Relaxed structures: CuAl2

In CuAl2, one Cu atom in 9 was replaced by Mn or Ag. All runs used one cell of 27 atoms, in which the atoms and the lattice relaxed.

Mn substituting for Cu in CuAl2 (P-3m1), 1 in 9, spin-polarized, relaxed in PBEsol (VASP):
{"group": "R-3m", "cell": {"a": 8.478, "c": 18.623}, "sites": [["Al", "18h", 0.1099, 0.5549, 0.2279], ["Al", "18h", 0.1106, 0.2213, 0.8948], ["Al", "18h", 0.1111, 0.2221, 0.228], ["Cu", "6c", 0, 0, 0.334], ["Cu", "18f", 0, 0.3347, 0], ["Mn", "3a", 0, 0, 0]]}

Ag substituting for Cu in CuAl2 (P-3m1), 1 in 9, relaxed in PBEsol (VASP):
{"group": "R-3m", "cell": {"a": 8.565, "c": 18.596}, "sites": [["Ag", "3a", 0, 0, 0], ["Al", "18h", 0.1053, 0.5526, 0.5596], ["Al", "18h", 0.111, 0.2219, 0.228], ["Al", "18h", 0.1111, 0.2221, 0.5614], ["Cu", "6c", 0, 0, 0.3335], ["Cu", "18f", 0, 0.3375, 0]]}
